Relaxed structures: RuNiAl12

One point defect at a time was put into RuNiAl12: Al vacancy (next to 9 Al, 1 Ni and 1 Ru); Al vacancy (next to 9 Al and 2 Ni); H interstitial. The perfect cell has 28 atoms. Its lattice was held, and the atoms relaxed.

A neutral Al vacancy (next to 9 Al and 2 Ni) in RuNiAl12 (Amm2), 28-atom cell, relaxed in r2SCAN:
27
Lattice="0 0 -6.5024 0 7.4676 0 8.7653 0 0" pbc="T T T"
Al 2.312 5.109 -6.369
Al 6.453 5.109 -6.369
Ni 4.383 3.593 -6.307
Al 1.342 0.039 -5.581
Al 7.423 0.039 -5.581
Al 4.383 1.065 -5.218
Al 0 2.425 -4.541
Al 0 5.094 -4.548
Al 3.093 3.683 -4.217
Al 5.673 3.683 -4.217
Ru 0 0.016 -3.477
Al 2.34 6.136 -3.431
Al 6.425 6.136 -3.431
Al 2.224 1.341 -3.252
Al 6.541 1.341 -3.252
Ni 4.383 0.069 -2.949
Al 1.386 3.814 -2.296
Al 7.379 3.814 -2.296
Al 4.383 2.38 -1.914
Al 4.383 5.098 -1.858
Al 0 1.369 -1.307
Al 0 6.131 -1.295
Al 3.053 7.454 -0.958
Al 5.712 7.454 -0.958
Ru 0 3.769 -0.239
Al 2.228 2.4 -0.007
Al 6.537 2.4 -0.007

A neutral Al vacancy (next to 9 Al and 2 Ni) in RuNiAl12 (Amm2), 28-atom cell, relaxed in PBEsol:
27
Lattice="0 0 -6.5893 0 7.4609 0 8.7103 0 0" pbc="T T T"
Ni 4.355 3.59 -6.406
Al 2.31 5.111 -6.434
Al 6.4 5.111 -6.434
Al 1.341 0.049 -5.645
Al 7.37 0.049 -5.645
Al 4.355 0.975 -5.284
Al 0 2.431 -4.607
Al 0 5.093 -4.614
Al 3.069 3.667 -4.289
Al 5.642 3.667 -4.289
Ru 0 0.017 -3.525
Al 2.347 6.131 -3.503
Al 6.363 6.131 -3.503
Al 2.208 1.343 -3.282
Al 6.503 1.343 -3.282
Ni 4.355 0.071 -2.979
Al 1.396 3.828 -2.311
Al 7.315 3.828 -2.311
Al 4.355 2.384 -1.938
Al 4.355 5.093 -1.873
Al 0 1.378 -1.339
Al 0 6.138 -1.31
Al 3.018 7.44 -0.982
Al 5.692 7.44 -0.982
Ru 0 3.773 -0.242
Al 2.218 2.399 -0.008
Al 6.492 2.399 -0.008

A neutral H interstitial in RuNiAl12 (Amm2), 28-atom cell, relaxed in r2SCAN:
{"group": "Pmm2", "cell": {"a": 7.468, "b": 8.765, "c": 6.502}, "sites": [["Al", "2e", 0.1802, 0, 0.2022], ["Al", "2e", 0.3218, 0, 0.7025], ["Al", "2f", 0.1924, 0.5, 0.7793], ["Al", "2f", 0.3187, 0.5, 0.3057], ["Al", "2g", 0, 0.153, 0.8637], ["Al", "2g", 0, 0.3387, 0.1684], ["Al", "2h", 0.5, 0.1538, 0.3613], ["Al", "2h", 0.5, 0.3498, 0.6507], ["Al", "4i", 0.1832, 0.2517, 0.5135], ["Al", "4i", 0.3183, 0.2549, 0.006], ["H", "1b", 0, 0.5, 0.9784], ["Ni", "1b", 0, 0.5, 0.4708], ["Ni", "1d", 0.5, 0.5, 0.9751], ["Ru", "1a", 0, 0, 0.5397], ["Ru", "1c", 0.5, 0, 0.0396]]}

A neutral H interstitial in RuNiAl12 (Amm2), 28-atom cell, relaxed in PBEsol:
{"group": "Pmm2", "cell": {"a": 7.461, "b": 8.71, "c": 6.589}, "sites": [["Al", "2e", 0.1798, 0, 0.2036], ["Al", "2e", 0.3219, 0, 0.7044], ["Al", "2f", 0.1909, 0.5, 0.7794], ["Al", "2f", 0.319, 0.5, 0.3025], ["Al", "2g", 0, 0.155, 0.8616], ["Al", "2g", 0, 0.3369, 0.1711], ["Al", "2h", 0.5, 0.1554, 0.3591], ["Al", "2h", 0.5, 0.3484, 0.6526], ["Al", "4i", 0.1833, 0.2522, 0.5129], ["Al", "4i", 0.3182, 0.2553, 0.0053], ["H", "1b", 0, 0.5, 0.9813], ["Ni", "1b", 0, 0.5, 0.4713], ["Ni", "1d", 0.5, 0.5, 0.9747], ["Ru", "1a", 0, 0, 0.5403], ["Ru", "1c", 0.5, 0, 0.0402]]}
